Relaxed structures: Mn6RuPtN2

Biaxial strain was applied to Mn6RuPtN2 in the (110) plane. Positive strain is tensile. The atoms and the rest of the lattice relaxed, so that the only stress is the imposed one.

Mn6RuPtN2 (P4/mmm), spin-polarized, relaxed in PBE (VASP) (doubtful):
{"group": "P4/mmm", "cell": {"a": 3.882, "c": 7.754}, "sites": [["Mn", "1c", 0.5, 0.5, 0], ["Mn", "1d", 0.5, 0.5, 0.5], ["Mn", "4i", 0, 0.5, 0.2308], ["N", "2h", 0.5, 0.5, 0.249], ["Pt", "1b", 0, 0, 0.5], ["Ru", "1a", 0, 0, 0]]}

Mn6RuPtN2 (P4/mmm), -2% biaxial strain in the (110) plane, spin-polarized, relaxed in PBE (VASP) (doubtful):
{"group": "Cmmm", "cell": {"a": 5.38, "b": 5.589, "c": 7.599}, "sites": [["Mn", "2b", 0, 0.5, 0], ["Mn", "2c", 0, 0.5, 0.5], ["Mn", "8m", 0.25, 0.25, 0.2314], ["N", "4l", 0, 0.5, 0.2493], ["Pt", "2d", 0, 0, 0.5], ["Ru", "2a", 0, 0, 0]]}

Mn6RuPtN2 (P4/mmm), -1% biaxial strain in the (110) plane, spin-polarized, relaxed in PBE (VASP) (doubtful):
{"group": "Cmmm", "cell": {"a": 5.435, "b": 5.539, "c": 7.677}, "sites": [["Mn", "2b", 0, 0.5, 0], ["Mn", "2c", 0, 0.5, 0.5], ["Mn", "8m", 0.25, 0.25, 0.2311], ["N", "4l", 0, 0.5, 0.2492], ["Pt", "2d", 0, 0, 0.5], ["Ru", "2a", 0, 0, 0]]}

Mn6RuPtN2 (P4/mmm), +1% biaxial strain in the (110) plane, spin-polarized, relaxed in PBE (VASP) (doubtful):
{"group": "Cmmm", "cell": {"a": 5.442, "b": 5.545, "c": 7.832}, "sites": [["Mn", "2b", 0, 0.5, 0], ["Mn", "2c", 0, 0.5, 0.5], ["Mn", "8m", 0.25, 0.25, 0.2304], ["N", "4l", 0, 0.5, 0.2488], ["Pt", "2d", 0, 0, 0.5], ["Ru", "2a", 0, 0, 0]]}

Mn6RuPtN2 (P4/mmm), +2% biaxial strain in the (110) plane, spin-polarized, relaxed in PBE (VASP) (doubtful):
{"group": "Cmmm", "cell": {"a": 5.399, "b": 5.599, "c": 7.909}, "sites": [["Mn", "2b", 0, 0.5, 0], ["Mn", "2c", 0, 0.5, 0.5], ["Mn", "8m", 0.25, 0.25, 0.2302], ["N", "4l", 0, 0.5, 0.2485], ["Pt", "2d", 0, 0, 0.5], ["Ru", "2a", 0, 0, 0]]}

Mn6RuPtN2 (P4/mmm), +2% biaxial strain in the (110) plane, other dimensions held, spin-polarized, relaxed in PBE (VASP) (doubtful):
{"group": "Cmmm", "cell": {"a": 5.49, "b": 5.599, "c": 7.909}, "sites": [["Mn", "2b", 0, 0.5, 0], ["Mn", "2c", 0, 0.5, 0.5], ["Mn", "8m", 0.25, 0.25, 0.2308], ["N", "4l", 0, 0.5, 0.2483], ["Pt", "2d", 0, 0, 0.5], ["Ru", "2a", 0, 0, 0]]}
